Trigonal SrSWO6 from first principles

SrSWO6 was built from BaTeWO6 (P3) by replacing Te by S, then replacing Ba by Sr.

We optimised the atoms and lattice with plane-wave PBEsol in our DFT code, keeping the symmetry. For comparison we relaxed it with the hybrid HSE06 (our DFT code) and the machine-learned potential SevenNet-0.

Computing times, on virtual CPUs of a shared AMD EPYC server
Method | k-points | One run
PBEsol (our DFT code) | 6×6×5 | 25 s on 1 CPU
r2SCAN (VASP) | 6×6×5 | not given
rMS-RPBEl (VASP) | 6×6×5 | not given
DD-r2SCANH (VASP) | 3×3×3 | not given
HSE06 (our DFT code) | 3×3×3 | 45 s on 1 CPU
SevenNet-0 | n/a | under 1 s on 1 CPU
One run is the wall time to compute the 9-atom cell from scratch, at fixed geometry with those k-points, plus any analysis of its bands, orbitals and charges, which differs between methods. One run of DD-r2SCANH (VASP) leaves out the run for its permittivity. Semilocal runs correct the energies, forces and stresses of HSE06 (our DFT code) for a coarse k-mesh, and a single run's time leaves them out.

Spin-orbit coupling is left out of the properties listed below, though the crystal holds W. The formation energy's elemental references include the S8 molecule. The HSE06 k-mesh is coarse, which can put its gap about 0.05 eV off.

{"space_group": "P3 (No. 143)", "abc_angstrom": [5.322, 5.322, 5.233], "angles": [90, 90, 120], "sites": [["O", "3d", 0.555, 0.0282, 0.2297], ["O", "3d", 0.0894, 0.3388, 0.673], ["S", "1c", 0.6667, 0.3333, 0.3621], ["Sr", "1a", 0, 0, 0.0151], ["W", "1b", 0.3333, 0.6667, 0.5246]]}

W has 6 O at 1.75 to 2.28 Å; S has 3 O at 1.58 Å.

Band gap (eV): PBEsol gives 3.13, HSE06 gives 4.58
Formation energy (eV/atom): PBEsol gives −2.122, HSE06 gives −2.058
Volume per atom (Å³): PBEsol gives 14.26, HSE06 gives 14.70, SevenNet-0 gives 15.15
Mean static permittivity: PBEsol gives 14.7
Bulk modulus (GPa): PBEsol gives 49, HSE06 gives 48
Harmonic-mean electron mass (m_e): PBEsol gives 1.758, HSE06 gives 1.357

In PBEsol the gap is indirect; the valence edge is mainly O p; the conduction edge is mainly W d and O p. The hybrid DD-r2SCANH in the program VASP disagrees on the band gap, giving 5.97 eV.

At 0 K, PBEsol finds no imaginary vibration at the zone centre, though SevenNet-0 finds it unstable against strain.